Tetragonal W7Ge from first principles

This crystal was derived from V7Ge (I4/mmm) by replacing V by W.

Quantum ESPRESSO relaxed the cell in PBEsol, with GBRV 1.5 ultrasoft PBEsol pseudopotentials, cutoffs of 50 Ry for the orbitals and 400 Ry for the density, and Gaussian smearing of 0.1 eV. A copy was also relaxed with the machine-learned potential PET-OMat-S.

Computing times, on virtual CPUs of a shared Intel Xeon server
Method | k-points | One run
PBEsol (Quantum ESPRESSO) | 10×10×10 | 4.4 min on 8 CPUs
r2SCAN (VASP) | 10×10×10 | not given
PET-OMat-S | n/a | under 1 s on 1 CPU
One run is the wall time to compute the 8-atom cell from scratch, at fixed geometry with those k-points, plus any analysis of its bands, orbitals and charges, which differs between methods.

The density of states is a broadened average over interpolated bands, and can be 20% or more from the value at the Fermi level itself.

The crystal is tetragonal (I4/mmm). Its primitive cell in POSCAR format:
W7Ge
1.0
-4.4446 0 0
0 4.4446 0
2.2223 -2.2223 -6.2665
W Ge
7 1
Direct
0 0 0
0.7484 0.7484 0.4968
0.2516 0.2516 0.5032
0.8736 0.3736 0.7472
0.1264 0.6264 0.2528
0.3736 0.8736 0.7472
0.6264 0.1264 0.2528
0.5 0.5 0

Formation energy (eV/atom): PBEsol gives 0.140, PET-OMat-S gives 0.166
Volume per atom (Å³): PBEsol gives 15.47, PET-OMat-S gives 15.98
Bulk modulus (GPa): PET-OMat-S gives 270
Density of states at E_F (states/eV per atom): PBEsol gives 0.52

It has no band gap in PBEsol, and the states at the Fermi level are mainly W d.

At 0 K, PET-OMat-S finds no imaginary vibration in a supercell of 64 atoms. In PBEsol it is unstable against its elements.